Relaxed structures: LaZn5

In LaZn5, every La atom was replaced by Ca or Sr. Each began in the structure of LaZn5, and the atoms and the lattice relaxed within its symmetry.

LaZn5 (P6/mmm), relaxed in PBEsol+D3(BJ) (GPAW):
{"group": "P6/mmm", "cell": {"a": 5.273, "c": 4.145}, "sites": [["La", "1a", 0, 0, 0], ["Zn", "2c", "1/3", "2/3", 0], ["Zn", "3g", 0, 0.5, 0.5]]}

LaZn5 (P6/mmm), relaxed in PBE (SIESTA):
{"group": "P6/mmm", "cell": {"a": 5.386, "c": 4.21}, "sites": [["La", "1a", 0, 0, 0], ["Zn", "2c", "1/3", "2/3", 0], ["Zn", "3g", 0, 0.5, 0.5]]}

CaZn5 (P6/mmm), relaxed in PBEsol+D3(BJ) (GPAW):
{"group": "P6/mmm", "cell": {"a": 5.199, "c": 4.093}, "sites": [["Ca", "1a", 0, 0, 0], ["Zn", "2c", "1/3", "2/3", 0], ["Zn", "3g", 0, 0.5, 0.5]]}

CaZn5 (P6/mmm), relaxed in PBE (SIESTA):
{"group": "P6/mmm", "cell": {"a": 5.291, "c": 4.149}, "sites": [["Ca", "1a", 0, 0, 0], ["Zn", "2c", "1/3", "2/3", 0], ["Zn", "3g", 0, 0.5, 0.5]]}

SrZn5 (P6/mmm), relaxed in PBEsol (our DFT code):
{"group": "P6/mmm", "cell": {"a": 5.424, "c": 4.18}, "sites": [["Sr", "1a", 0, 0, 0], ["Zn", "2c", "1/3", "2/3", 0], ["Zn", "3g", 0, 0.5, 0.5]]}

SrZn5 (P6/mmm), relaxed in PBEsol+D3(BJ) (GPAW):
{"group": "P6/mmm", "cell": {"a": 5.33, "c": 4.13}, "sites": [["Sr", "1a", 0, 0, 0], ["Zn", "2c", "1/3", "2/3", 0], ["Zn", "3g", 0, 0.5, 0.5]]}

SrZn5 (P6/mmm), relaxed in PBE (SIESTA):
{"group": "P6/mmm", "cell": {"a": 5.433, "c": 4.184}, "sites": [["Sr", "1a", 0, 0, 0], ["Zn", "2c", "1/3", "2/3", 0], ["Zn", "3g", 0, 0.5, 0.5]]}

SrZn5 (P6/mmm), held on the lattice of LaZn5, relaxed in PBEsol+D3(BJ) (GPAW):
{"group": "P6/mmm", "cell": {"a": 5.273, "c": 4.145}, "sites": [["Sr", "1a", 0, 0, 0], ["Zn", "2c", "1/3", "2/3", 0], ["Zn", "3g", 0, 0.5, 0.5]]}

SrZn5 (P6/mmm), held on the lattice of LaZn5, relaxed in PBE (SIESTA):
{"group": "P6/mmm", "cell": {"a": 5.386, "c": 4.212}, "sites": [["Sr", "1a", 0, 0, 0], ["Zn", "2c", "1/3", "2/3", 0], ["Zn", "3g", 0, 0.5, 0.5]]}
